Relaxed structures: WMoS3Te

The amount of Bi in WMoS3Te was varied, by putting it in place of one S atom (site 6 of 6) in cells of 36 and 12 atoms. In each cell the atoms and the lattice relaxed.

Bi substituting for S (site 6 of 6) in WMoS3Te (P3m1), 5.56% Bi, spin-polarized, relaxed in PBE+D3(BJ) (VASP):
{"group": "P31m", "cell": {"a": 5.602, "c": 25.516}, "sites": [["Bi", "1a", 0, 0, 0.468], ["Mo", "1a", 0, 0, 0.6359], ["Mo", "2b", "1/3", "2/3", 0.6363], ["Mo", "3c", 0, 0.3472, 0.3856], ["S", "1a", 0, 0, 0.8105], ["S", "1a", 0, 0, 0.9317], ["S", "2b", "1/3", "2/3", 0.4459], ["S", "2b", "1/3", "2/3", 0.8105], ["S", "2b", "1/3", "2/3", 0.9317], ["S", "3c", 0, 0.333, 0.6964], ["S", "3c", 0, 0.3336, 0.0448], ["S", "3c", 0, 0.3346, 0.5757], ["Te", "1a", 0, 0, 0.3131], ["Te", "2b", "1/3", "2/3", 0.3073], ["Te", "3c", 0, 0.3326, 0.1812], ["W", "1a", 0, 0, 0.1041], ["W", "2b", "1/3", "2/3", 0.1043], ["W", "3c", 0, 0.3333, 0.8711]]}

Bi substituting for S (site 6 of 6) in WMoS3Te (P3m1), 16.7% Bi, relaxed in PBE+D3(BJ) (VASP):
12
Lattice="3.2486 0 0 -1.6243 2.8134 0 0 0 25.9808" pbc="T T T"
S 1.624 0.938 1.794
W 0 0 3.337
S 1.624 0.938 4.878
S 0 0 7.792
Mo 1.624 0.938 9.322
S 0 0 10.855
Bi 1.624 0.938 13.96
Mo 0 0 16.223
Te 1.624 0.938 18.111
Te 0 0 21.396
W 1.624 0.938 23.352
S 0 0 24.866
